Relaxed structures: SrRuRhP2

Films of SrRuRhP2 with (100) faces were cut to different thicknesses. Each has the bulk's composition, and bare surfaces. The in-plane lattice was held at the bulk's, and all atoms relaxed.

The (100) surface of SrRuRhP2 (I-4m2), 3.9 Å film, relaxed in r2SCAN:
10
Lattice="3.9635 0 0 0 11.8199 0 0 0 14.9736" pbc="T T F"
P 1.982 2.24 5.921
Ru 0 3.183 6.375
P 1.982 9.551 6.37
Rh 0 8.614 6.821
Sr 0 0.052 7.211
Sr 1.982 5.962 7.763
Rh 1.982 2.704 8.153
P 0 3.642 8.604
Ru 1.982 9.092 8.599
P 0 8.15 9.053

The (100) surface of SrRuRhP2 (I-4m2), 3.9 Å film, relaxed in PBEsol:
10
Lattice="3.9479 0 0 0 11.515 0 0 0 14.9736" pbc="T T F"
P 1.974 2.181 5.916
Ru 0 3.116 6.385
P 1.974 9.303 6.352
Rh 0 8.376 6.821
Sr 0 0.054 7.302
Sr 1.974 5.811 7.671
Rh 1.974 2.619 8.152
P 0 3.545 8.621
Ru 1.974 8.874 8.589
P 0 7.939 9.057

The (100) surface of SrRuRhP2 (I-4m2), 5.9 Å film, relaxed in r2SCAN:
15
Lattice="3.9635 0 0 0 11.8199 0 0 0 16.9473" pbc="T T F"
P 1.982 1.967 6.409
Sr 1.982 5.925 6.476
P 1.982 9.871 6.472
Ru 0 3.068 6.557
Rh 0 8.786 6.59
Rh 1.982 3.077 8.474
P 0 4.235 8.474
P 0 7.519 8.474
Ru 1.982 8.691 8.474
Sr 0 11.802 8.474
Ru 0 3.068 10.391
Rh 0 8.786 10.357
P 1.982 1.967 10.539
Sr 1.982 5.925 10.471
P 1.982 9.871 10.475

The (100) surface of SrRuRhP2 (I-4m2), 5.9 Å film, relaxed in PBEsol:
15
Lattice="3.9479 0 0 0 11.515 0 0 0 16.9473" pbc="T T F"
P 1.974 1.882 6.412
Sr 1.974 5.762 6.455
P 1.974 9.656 6.48
Ru 0 2.977 6.566
Rh 0 8.571 6.599
Rh 1.974 2.993 8.474
P 0 4.16 8.474
P 0 7.293 8.474
Ru 1.974 8.47 8.474
Sr 0 11.508 8.474
Rh 0 8.571 10.348
Ru 0 2.977 10.381
P 1.974 1.882 10.535
Sr 1.974 5.762 10.493
P 1.974 9.656 10.468

The (100) surface of SrRuRhP2 (I-4m2), 7.9 Å film, relaxed in r2SCAN:
20
Lattice="3.9635 0 0 0 11.8199 0 0 0 18.9209" pbc="T T F"
P 1.982 2.12 5.729
Ru 0 3.164 5.966
Sr 1.982 6.234 6.702
P 1.982 9.576 6.885
Rh 0 8.592 7.229
Sr 0 0.093 7.51
Rh 1.982 3.02 7.871
P 0 4.196 8.007
Ru 1.982 8.696 9.096
P 0 7.498 9.223
P 1.982 1.588 9.698
Ru 0 2.786 9.825
P 1.982 10.106 10.914
Rh 0 8.93 11.05
Sr 1.982 6.003 11.411
Rh 1.982 2.682 11.692
P 0 3.666 12.036
Sr 0 0.324 12.219
Ru 1.982 9.074 12.955
P 0 8.03 13.192

The (100) surface of SrRuRhP2 (I-4m2), 7.9 Å film, relaxed in PBEsol:
20
Lattice="3.9479 0 0 0 11.515 0 0 0 18.9209" pbc="T T F"
P 1.974 2.089 6.133
Ru 0 3.15 6.39
Sr 1.974 5.909 6.532
P 1.974 9.397 6.553
Rh 0 8.37 6.843
Sr 0 11.512 7.849
Rh 1.974 2.983 8.288
P 0 4.168 8.426
Ru 1.974 8.473 8.719
P 0 7.282 8.835
P 1.974 1.524 10.086
Ru 0 2.715 10.202
P 1.974 9.925 10.495
Rh 0 8.741 10.633
Sr 1.974 5.755 11.072
Rh 1.974 2.612 12.078
Sr 0 0.152 12.389
P 0 3.64 12.368
Ru 1.974 8.907 12.531
P 0 7.847 12.788
